Computed properties of Al6As5N (P31m)

Al6As5N was built from AlN (P63mc) by replacing 83.3% of the N by As in an ordered pattern.

Method
We optimised the atoms and lattice with plane-wave r2SCAN in VASP, keeping the symmetry. We then ran the hybrid HSE06 (our DFT code) on the result. For comparison we relaxed it with PBEsol (VASP).

Computing times, on virtual CPUs of a shared Intel Xeon server
Method | k-points | One run
r2SCAN (VASP) | 5×5×5 | not given
PBEsol (VASP) | 5×5×5 | not given
PBE0 (our DFT code) | 3×3×3 | 2.3 min on 1 CPU
HSE06 (our DFT code) | 3×3×3 | 2.2 min on 1 CPU
One run is the wall time to compute the 12-atom cell from scratch, at fixed geometry with those k-points, plus any analysis of its bands, orbitals and charges, which differs between methods. Semilocal runs correct the energies, forces and stresses of HSE06 (our DFT code) for a coarse k-mesh, and a single run's time leaves them out.

Optical values are for the mean permittivity over polarisations, from direct transitions, broadened by 0.1 eV or more, and lack excitons, local fields and phonons. They have a k-mesh of their own (8×8×8), which can leave them a few per cent off. For HSE06 they come from the transitions of r2SCAN, all moved by the difference between the direct gaps, which can jump by a few tenths of an eV where that gap changes its k-point or its bands. The onset of absorption is not the band gap. In tests on known crystals, it was typically 23% too low in PBEsol and 8% too low in r2SCAN, but 9% too high with the hybrid HSE06. The HSE06 k-mesh is coarse, which can put its gap about 0.05 eV off.

Structure
data_Al6As5N
_symmetry_space_group_name_H-M 'P31m'
_symmetry_Int_Tables_number 157
_cell_length_a 6.658
_cell_length_b 6.658
_cell_length_c 6.289
_cell_angle_alpha 90
_cell_angle_beta 90
_cell_angle_gamma 120
loop_
_atom_site_label
_atom_site_fract_x
_atom_site_fract_y
_atom_site_fract_z
As1 0 0.3134 0.3784
As2 0.3333 0.6667 0.8822
N1 0 0 0.8837
Al1 0 0.2781 0.9882
Al2 0.3333 0.6667 0.4938
Al3 0 0 0.5747

Properties
Property | Method and value
Band gap (eV) | r2SCAN gives 1.28, HSE06 gives 1.56, PBEsol gives 0.69
Formation energy (eV/atom) | r2SCAN gives −0.693, PBEsol gives −0.521
Volume per atom (Å³) | r2SCAN gives 20.12, PBEsol gives 20.14
Onset of strong absorption (10 per μm), in eV | r2SCAN gives 3.16, HSE06 gives 3.41, PBEsol gives 2.62

In r2SCAN the gap is direct in this ordered cell; the valence edge is mainly As p; the conduction edge is mainly Al s and As s. PBE0 typically makes a semiconductor's gap 0.5 eV too wide. The hybrid PBE0 in our DFT code disagrees on the band gap, giving 2.21 eV.

Stability
At 0 K, PBEsol finds no imaginary vibration at the zone centre. Its r2SCAN energy of mixing from AlN and AlAs in the P63mc structure is +112 meV/atom.